Po3TeSe8 (C2)

Po3TeSe8 was derived from TeSe2 (P21) by replacing 75% of the Te by Po in an ordered pattern.

How was it computed?
We optimised the atoms and lattice with plane-wave r2SCAN+D3(BJ) in our DFT code, keeping the symmetry. For comparison we relaxed it with the hybrid HSE06+D3(BJ) (our DFT code) and rVV10 (our DFT code).

Computing times, on virtual CPUs of a shared AMD EPYC server
Method | k-points | One run
r2SCAN+D3(BJ) (our DFT code) | 4×4×3 | 1.8 min on 2 CPUs
r2SCAN+D3(BJ) (VASP) | 4×4×3 | not given
rVV10 (our DFT code) | 4×4×3 | 76 s on 2 CPUs
r2SCAN (VASP) | 4×4×3 | not given
HSE06+D3(BJ) (our DFT code) | 3×3×2 | 1.8 min on 4 CPUs
One run is the wall time to compute the 12-atom cell from scratch, at fixed geometry with those k-points, plus any analysis of its bands, orbitals and charges, which differs between methods. Semilocal runs correct the energies, forces and stresses of HSE06+D3(BJ) (our DFT code) for a coarse k-mesh, and a single run's time leaves them out.

Spin-orbit coupling is left out of the properties listed below, though the crystal holds Te. Spin-orbit coupling splits the 6p bands of Po by 2 eV or more, so the gaps, masses and densities of states of a method without it are rough. HSE06+D3(BJ) (our DFT code): In tests on layered crystals, this functional made a layer's own lattice about 1% too small, and put the layers about 3% too close. The HSE06+D3(BJ) k-mesh is coarse, which can put its gap about 0.05 eV off.

What does the calculation predict?
Method | Band gap (eV) | Formation energy (eV/atom) | Volume per atom (Å³) | Bulk modulus (GPa)
r2SCAN+D3(BJ) | 0.81 | −0.047 | 29.20 | n/a
HSE06+D3(BJ) | 0.92 | −0.047 | 27.00 | n/a
rVV10 | 0.27 | −0.042 | 29.66 | 31

In r2SCAN+D3(BJ) the gap is indirect; the valence edge is mainly Po p and Se p; the conduction edge is mainly Se p and Po p.

What is known of its stability?
At 0 K, r2SCAN+D3(BJ) finds no imaginary vibration at the zone centre. Its r2SCAN+D3(BJ) energy of mixing from TeSe2 and PoSe2 in the C2 structure is +5 meV/atom.

Where are the atoms?
{"space_group": "C2 (No. 5)", "abc_angstrom": [10.808, 8.18, 7.934], "angles": [90, 92.37, 90], "sites": [["Se", "4c", 0.3277, 0.0363, 0.1133], ["Se", "4c", 0.1709, 0.2918, 0.3859], ["Se", "4c", 0.3324, 0.5419, 0.109], ["Se", "4c", 0.3294, 0.2913, 0.6107], ["Po", "2b", 0, 0.0211, 0.5], ["Po", "2a", 0, 0.7558, 0], ["Po", "2b", 0, 0.5198, 0.5], ["Te", "2a", 0, 0.2525, 0]]}